Relaxed structures: InAlAsSb

Biaxial strain was applied to InAlAsSb in the (001) plane. Positive strain is tensile. Indices refer to the conventional cell of the ordered crystal (Pmm2). On the tetragonal axes of the simpler crystal in which As and Sb aren't told apart, (001) is of the type {001}. The atoms and the rest of the lattice relaxed, so that the only stress is the imposed one.

InAlAsSb (Pmm2), -1.2% biaxial strain in the (001) plane, relaxed in PBE (GPAW):
{"group": "Pmm2", "cell": {"a": 4.293, "b": 4.334, "c": 6.258}, "sites": [["Al", "1a", 0, 0, 0.9833], ["As", "1c", 0.5, 0, 0.7685], ["In", "1d", 0.5, 0.5, 0.5176], ["Sb", "1b", 0, 0.5, 0.2306]]}

InAlAsSb (Pmm2), +1.2% biaxial strain in the (001) plane, relaxed in PBE (GPAW):
{"group": "Pmm2", "cell": {"a": 4.397, "b": 4.44, "c": 6.108}, "sites": [["Al", "1a", 0, 0, 0.9831], ["As", "1c", 0.5, 0, 0.769], ["In", "1d", 0.5, 0.5, 0.5179], ["Sb", "1b", 0, 0.5, 0.23]]}

InAlAsSb (Pmm2), +2.4% biaxial strain in the (001) plane, relaxed in PBE (GPAW):
{"group": "Pmm2", "cell": {"a": 4.449, "b": 4.492, "c": 6.031}, "sites": [["Al", "1a", 0, 0, 0.983], ["As", "1c", 0.5, 0, 0.7693], ["In", "1d", 0.5, 0.5, 0.5181], ["Sb", "1b", 0, 0.5, 0.2296]]}

InAlAsSb (Pmm2), +2.4% biaxial strain in the (001) plane, other dimensions held, relaxed in PBE (GPAW):
{"group": "Pmm2", "cell": {"a": 4.449, "b": 4.492, "c": 6.184}, "sites": [["Al", "1a", 0, 0, 0.9835], ["As", "1c", 0.5, 0, 0.7685], ["In", "1d", 0.5, 0.5, 0.5177], ["Sb", "1b", 0, 0.5, 0.2302]]}
